Relaxed structures: La2Cu2Ga

Films of La2Cu2Ga with (101) faces were cut to different thicknesses. Each has the bulk's composition, and bare surfaces. Indices refer to the conventional cell of the ordered crystal (P4/mbm). The in-plane lattice was held at the bulk's, and all atoms relaxed.

La2Cu2Ga (P4/mbm), relaxed in PBEsol (our DFT code):
{"group": "P4/mbm", "cell": {"a": 7.46, "c": 3.943}, "sites": [["Cu", "4h", 0.1166, 0.3834, 0.5], ["Ga", "2b", 0, 0, 0.5], ["La", "4g", 0.186, 0.686, 0]]}

La2Cu2Ga (P4/mbm), relaxed in N12 (VASP):
{"group": "P4/mbm", "cell": {"a": 7.459, "c": 4.032}, "sites": [["Cu", "4h", 0.1173, 0.3827, 0.5], ["Ga", "2b", 0, 0, 0.5], ["La", "4g", 0.1851, 0.6851, 0]]}

La2Cu2Ga (P4/mbm), relaxed in r2SCAN+D4 (our DFT code):
{"group": "P4/mbm", "cell": {"a": 7.589, "c": 3.932}, "sites": [["Cu", "4h", 0.1142, 0.3858, 0.5], ["Ga", "2b", 0, 0, 0.5], ["La", "4g", 0.1879, 0.6879, 0]]}

The (101) surface of La2Cu2Ga (P4/mbm), 3.5 Å film, relaxed in r2SCAN (our DFT code):
10
Lattice="7.6302 0 0 0 8.5877 0 0 0 16.0401" pbc="T T F"
La 6.294 1.769 6.574
Cu 2.859 7.271 7.023
Cu 4.9 8.407 7.814
La 1.41 4.691 7.902
Ga 3.612 2.262 7.986
La 5.225 5.377 8.139
Ga 7.428 7.807 8.054
Cu 1.085 1.662 8.226
Cu 6.674 2.797 9.017
La 2.479 8.3 9.466

The (101) surface of La2Cu2Ga (P4/mbm), 3.5 Å film, relaxed in PBEsol (our DFT code):
10
Lattice="7.4602 0 0 0 8.4381 0 0 0 16.0401" pbc="T T F"
La 6.246 1.695 6.483
Cu 2.597 7.31 7.102
Cu 4.807 8.259 7.804
La 1.376 4.619 7.934
Ga 3.625 2.258 8.02
Ga 7.355 7.635 8.02
La 5.106 5.274 8.106
Cu 1.077 1.635 8.236
Cu 6.327 2.583 8.938
La 2.516 8.198 9.557

The (101) surface of La2Cu2Ga (P4/mbm), 3.5 Å film, relaxed in r2SCAN+D4 (our DFT code):
10
Lattice="7.5897 0 0 0 8.5474 0 0 0 16.0401" pbc="T T F"
La 6.289 1.721 6.511
Cu 2.756 7.328 7.075
Cu 4.881 8.366 7.821
La 1.412 4.677 7.917
Ga 3.636 2.269 7.995
Ga 7.431 7.753 8.045
La 5.206 5.344 8.124
Cu 1.087 1.655 8.219
Cu 6.551 2.694 8.965
La 2.494 8.301 9.529

The (101) surface of La2Cu2Ga (P4/mbm), 5.2 Å film, relaxed in r2SCAN (our DFT code):
15
Lattice="7.6302 0 0 0 8.5877 0 0 0 17.7832" pbc="T T F"
La 5.887 1.3 6.867
La 1.442 4.295 7.405
Cu 2.421 7.153 7.459
La 5.309 5.162 7.661
Ga 7.586 7.511 7.838
Cu 4.586 7.857 8.386
Cu 0.749 1.515 8.614
Ga 3.815 2.419 8.892
Cu 6.882 3.322 9.169
Cu 3.044 5.567 9.397
Ga 0.044 5.914 9.945
La 2.321 8.263 10.122
Cu 5.209 6.272 10.324
La 6.188 0.542 10.378
La 1.743 3.537 10.916

The (101) surface of La2Cu2Ga (P4/mbm), 5.2 Å film, relaxed in PBEsol (our DFT code):
15
Lattice="7.4602 0 0 0 8.4381 0 0 0 17.7832" pbc="T T F"
La 5.823 1.363 6.873
La 1.373 4.196 7.396
Cu 2.387 7.01 7.503
La 5.127 5.104 7.646
Ga 7.404 7.39 7.847
Cu 4.553 7.819 8.33
Cu 0.803 1.489 8.616
Ga 3.73 2.376 8.892
Cu 6.657 3.263 9.168
Cu 2.907 5.372 9.453
Ga 0.056 5.801 9.936
La 2.333 8.087 10.137
Cu 5.073 6.181 10.28
La 6.087 0.557 10.387
La 1.637 3.39 10.91

The (101) surface of La2Cu2Ga (P4/mbm), 5.2 Å film, relaxed in N12 (VASP):
15
Lattice="7.4582 0 0 0 8.4794 0 0 0 17.7832" pbc="T T F"
La 5.769 1.337 6.836
La 1.399 4.22 7.353
Cu 2.341 7.147 7.458
La 5.158 5.1 7.583
Ga 7.338 7.442 7.883
Cu 4.543 7.776 8.379
Cu 0.807 1.492 8.577
Ga 3.729 2.388 8.892
Cu 6.651 3.284 9.206
Cu 2.916 5.48 9.405
Ga 0.12 5.813 9.9
La 2.3 8.156 10.2
Cu 5.117 6.108 10.325
La 6.059 0.556 10.43
La 1.689 3.439 10.947

The (101) surface of La2Cu2Ga (P4/mbm), 5.2 Å film, relaxed in r2SCAN+D4 (our DFT code):
15
Lattice="7.5897 0 0 0 8.5474 0 0 0 17.7832" pbc="T T F"
La 5.844 1.294 6.855
La 1.44 4.257 7.393
Cu 2.401 7.133 7.463
La 5.277 5.132 7.646
Ga 7.533 7.482 7.846
Cu 4.569 7.819 8.392
Cu 0.748 1.503 8.608
Ga 3.795 2.407 8.892
Cu 6.842 3.312 9.175
Cu 3.02 5.542 9.392
Ga 0.056 5.88 9.937
La 2.313 8.229 10.137
Cu 5.188 6.229 10.32
La 6.149 0.557 10.39
La 1.746 3.52 10.928

The (101) surface of La2Cu2Ga (P4/mbm), 7.0 Å film, relaxed in r2SCAN (our DFT code):
20
Lattice="7.6302 0 0 0 8.5877 0 0 0 19.5263" pbc="T T F"
La 5.917 1.727 6.736
Cu 2.455 7.35 6.704
Ga 0.006 7.733 7.304
Cu 4.782 7.895 7.304
La 1.643 4.505 7.772
Cu 0.777 1.515 8.163
La 5.413 5.443 8.366
Ga 3.987 2.654 9.012
Cu 6.907 3.168 9.13
La 2.448 8.054 9.347
La 6.263 0.139 10.18
Cu 3.092 5.025 10.396
Ga 0.172 5.54 10.514
La 1.598 2.751 11.16
Cu 4.592 6.678 11.363
La 5.459 3.688 11.754
Cu 0.967 0.298 12.222
Ga 3.821 0.46 12.223
Cu 6.271 0.843 12.822
La 2.102 6.466 12.79

The (101) surface of La2Cu2Ga (P4/mbm), 7.0 Å film, relaxed in PBEsol (our DFT code):
20
Lattice="7.4602 0 0 0 8.4381 0 0 0 19.5263" pbc="T T F"
La 5.888 1.77 6.777
Cu 2.413 7.305 6.758
Ga 7.451 7.585 7.398
Cu 4.7 7.869 7.393
La 1.529 4.519 7.83
Cu 0.961 1.552 8.241
La 5.203 5.325 8.338
Ga 3.732 2.483 8.948
Cu 6.738 3.122 9.168
La 2.417 7.835 9.425
La 6.147 0.215 10.101
Cu 3.008 4.929 10.358
Ga 0.002 5.568 10.578
La 1.473 2.725 11.189
Cu 4.691 6.499 11.285
La 5.259 3.531 11.696
Cu 0.97 0.181 12.134
Ga 3.721 0.465 12.129
La 2.158 6.281 12.749
Cu 6.143 0.745 12.768

The (101) surface of La2Cu2Ga (P4/mbm), 7.0 Å film, relaxed in N12 (VASP):
20
Lattice="7.4582 0 0 0 8.4794 0 0 0 19.5263" pbc="T T F"
La 5.873 1.841 6.706
Cu 2.311 7.657 6.671
Cu 4.65 7.943 7.346
Ga 7.379 7.647 7.366
La 1.571 4.62 7.775
Cu 1.027 1.553 8.127
La 5.26 5.367 8.336
Ga 3.765 2.527 8.911
Cu 6.801 3.113 9.173
La 2.382 7.854 9.453
La 6.111 0.236 10.073
Cu 3.072 4.977 10.353
Ga 0.036 5.563 10.615
La 1.531 2.723 11.19
Cu 4.757 6.537 11.399
La 5.3 3.47 11.751
Cu 0.921 0.147 12.18
Ga 3.649 0.443 12.16
La 2.144 6.249 12.821
Cu 6.04 0.433 12.855

The (101) surface of La2Cu2Ga (P4/mbm), 7.0 Å film, relaxed in r2SCAN+D4 (our DFT code):
20
Lattice="7.5897 0 0 0 8.5474 0 0 0 19.5263" pbc="T T F"
La 5.888 1.728 6.728
Cu 2.442 7.337 6.708
Ga 7.589 7.691 7.311
Cu 4.764 7.868 7.311
La 1.631 4.49 7.767
Cu 0.797 1.512 8.163
La 5.378 5.411 8.36
Ga 3.953 2.626 9.008
Cu 6.868 3.148 9.135
La 2.434 8.007 9.357
La 6.229 0.148 10.169
Cu 3.073 5.007 10.391
Ga 0.158 5.529 10.518
La 1.583 2.744 11.166
Cu 4.591 6.643 11.363
La 5.426 3.665 11.76
Cu 0.969 0.287 12.215
Ga 3.794 0.464 12.215
Cu 6.237 0.818 12.818
La 2.093 6.426 12.799
